Relaxed structures: BO2N

A uniaxial stress strained a sheet of BO2N in its plane, at right angles to a shortest lattice vector. Positive strain is tensile. The atoms and the rest of the lattice relaxed, so that the only stress is the imposed one.

A sheet of BO2N, relaxed in PBEsol (VASP):
4
Lattice="2.7499 0 0 0 2.3344 0 0 0 15.6237" pbc="T T F"
O 1.375 0 6.498
N 1.375 1.167 7.436
B 0 1.167 8.401
O 0 0 9.118

A sheet of BO2N, -1% uniaxial strain in its plane, at right angles to a shortest lattice vector, relaxed in PBEsol (VASP):
4
Lattice="2.7224 0 0 0 2.3345 0 0 0 15.6237" pbc="T T F"
O 1.361 0 6.497
N 1.361 1.167 7.434
B 0 1.167 8.402
O 0 0 9.12

A sheet of BO2N, -0.5% uniaxial strain in its plane, at right angles to a shortest lattice vector, relaxed in PBEsol (VASP):
4
Lattice="2.7362 0 0 0 2.3344 0 0 0 15.6237" pbc="T T F"
O 1.368 0 6.497
N 1.368 1.167 7.435
B 0 1.167 8.401
O 0 0 9.119

A sheet of BO2N, +0.5% uniaxial strain in its plane, at right angles to a shortest lattice vector, relaxed in PBEsol (VASP):
4
Lattice="2.7637 0 0 0 2.3345 0 0 0 15.6237" pbc="T T F"
O 1.382 0 6.498
N 1.382 1.167 7.436
B 0 1.167 8.401
O 0 0 9.117

A sheet of BO2N, +1% uniaxial strain in its plane, at right angles to a shortest lattice vector, relaxed in PBEsol (VASP):
4
Lattice="2.7774 0 0 0 2.3344 0 0 0 15.6237" pbc="T T F"
O 1.389 0 6.499
N 1.389 1.167 7.437
B 0 1.167 8.4
O 0 0 9.116

A sheet of BO2N, +1% uniaxial strain in its plane, at right angles to a shortest lattice vector, other dimensions held, relaxed in PBEsol (VASP):
4
Lattice="2.7774 0 0 0 2.3344 0 0 0 15.6237" pbc="T T F"
O 1.389 0 6.499
N 1.389 1.167 7.437
B 0 1.167 8.4
O 0 0 9.116
